Computed properties of Cd2MgSeTe2 (P3m1)

Cd2MgSeTe2 was modelled from Cd2ZnSeTe2 (P3m1; itself made from CdTe by substitution) by replacing Zn by Mg.

How was it computed?
GPAW relaxed the cell in PBEsol, with GPAW's PBE PAW data sets, plane waves to 550 eV, Gaussian smearing of 0.02 eV. That geometry also served for the hybrid HSE06@PBE (GPAW). A copy was also relaxed with the machine-learned potential PET-OMAD-S.

Computing times, on virtual CPUs of a shared server
Method | k-points | One run
PBEsol (GPAW) | 7×7×1 | 2.2 min on 2 CPUs
GLLB-SC (GPAW) | 7×7×1 | 1.7 min on 2 CPUs
HSE06@PBE (GPAW) | 4×4×1 | 1.7 min on 4 CPUs
PET-OMAD-S | n/a | under 1 s on 1 CPU
One run is the wall time to compute the 12-atom cell from scratch, at fixed geometry with those k-points, plus any analysis of its bands, orbitals and charges, which differs between methods.

Spin-orbit coupling is left out of the properties listed below, though the crystal holds Te.

Where are the atoms?
The crystal is trigonal (P3m1). Its primitive cell in extended XYZ format, in Å:
12
Lattice="2.2337 0 3.8689 -4.4675 0 0 0 -21.8142 0" pbc="T T T"
Mg 0 -0.016 0
Mg -2.234 -14.723 1.29
Se 0 -19.259 0
Se -2.234 -0.658 1.29
Cd 0 -18.495 2.579
Cd 0 -10.911 0
Cd 0 -7.106 2.579
Cd -2.234 -3.292 1.29
Te 0 -15.692 2.579
Te -2.234 -11.936 1.29
Te 0 -8.122 0
Te 0 -4.315 2.579

What is known of its stability?
At 0 K, PET-OMAD-S finds no imaginary vibration in a supercell of 48 atoms.

What does the calculation predict?
Property | Method and value
Band gap (eV) | PBEsol gives 0.56, HSE06@PBE gives 1.33
Formation energy (eV/atom) | PBEsol gives −0.604, PET-OMAD-S gives −0.604
Volume per atom (Å³) | PBEsol gives 31.42, PET-OMAD-S gives 31.65
Bulk modulus (GPa) | PET-OMAD-S gives 41
Harmonic-mean electron mass (m_e) | PBEsol gives 0.091
Harmonic-mean hole mass (m_e) | PBEsol gives 0.24

In PBEsol the gap is direct; the valence edge is mainly Te p.